Relaxed structures: TaW3S8

In TaW3S8 at 8 GPa, every Ta atom was replaced by V or Nb. Each began in the structure of TaW3S8, and the atoms and the lattice relaxed at 8 GPa within its symmetry.

VW3S8 (Pmm2), at 8 GPa, relaxed in r2SCAN+D3(BJ) (VASP):
{"group": "Pmm2", "cell": {"a": 3.109, "b": 11.421, "c": 5.389}, "sites": [["S", "2g", 0, 0.1324, 0.16], ["S", "2g", 0, 0.3632, 0.8326], ["S", "2h", 0.5, 0.1312, 0.6747], ["S", "2h", 0.5, 0.3629, 0.3331], ["V", "1a", 0, 0, 0.8298], ["W", "1b", 0, 0.5, 0.1662], ["W", "1c", 0.5, 0, 0.337], ["W", "1d", 0.5, 0.5, 0.6662]]}

VW3S8 (Pmm2), at 8 GPa, relaxed in PBE+D3(BJ) (VASP):
{"group": "Pmm2", "cell": {"a": 3.087, "b": 11.26, "c": 5.351}, "sites": [["S", "2g", 0, 0.1359, 0.1595], ["S", "2g", 0, 0.3597, 0.8325], ["S", "2h", 0.5, 0.134, 0.675], ["S", "2h", 0.5, 0.3595, 0.3332], ["V", "1a", 0, 0, 0.8314], ["W", "1b", 0, 0.5, 0.1661], ["W", "1c", 0.5, 0, 0.3358], ["W", "1d", 0.5, 0.5, 0.6662]]}

NbW3S8 (Pmm2), at 8 GPa, relaxed in r2SCAN+D3(BJ) (VASP):
{"group": "Pmm2", "cell": {"a": 3.148, "b": 11.484, "c": 5.458}, "sites": [["Nb", "1a", 0, 0, 0.8292], ["S", "2g", 0, 0.1349, 0.1708], ["S", "2g", 0, 0.3651, 0.8335], ["S", "2h", 0.5, 0.1379, 0.6624], ["S", "2h", 0.5, 0.3651, 0.3335], ["W", "1b", 0, 0.5, 0.1668], ["W", "1c", 0.5, 0, 0.3367], ["W", "1d", 0.5, 0.5, 0.6668]]}

NbW3S8 (Pmm2), at 8 GPa, relaxed in PBE+D3(BJ) (VASP):
{"group": "Pmm2", "cell": {"a": 3.124, "b": 11.33, "c": 5.418}, "sites": [["Nb", "1a", 0, 0, 0.8302], ["S", "2g", 0, 0.1384, 0.1703], ["S", "2g", 0, 0.3618, 0.8336], ["S", "2h", 0.5, 0.1409, 0.6626], ["S", "2h", 0.5, 0.3618, 0.3336], ["W", "1b", 0, 0.5, 0.1668], ["W", "1c", 0.5, 0, 0.3358], ["W", "1d", 0.5, 0.5, 0.6669]]}
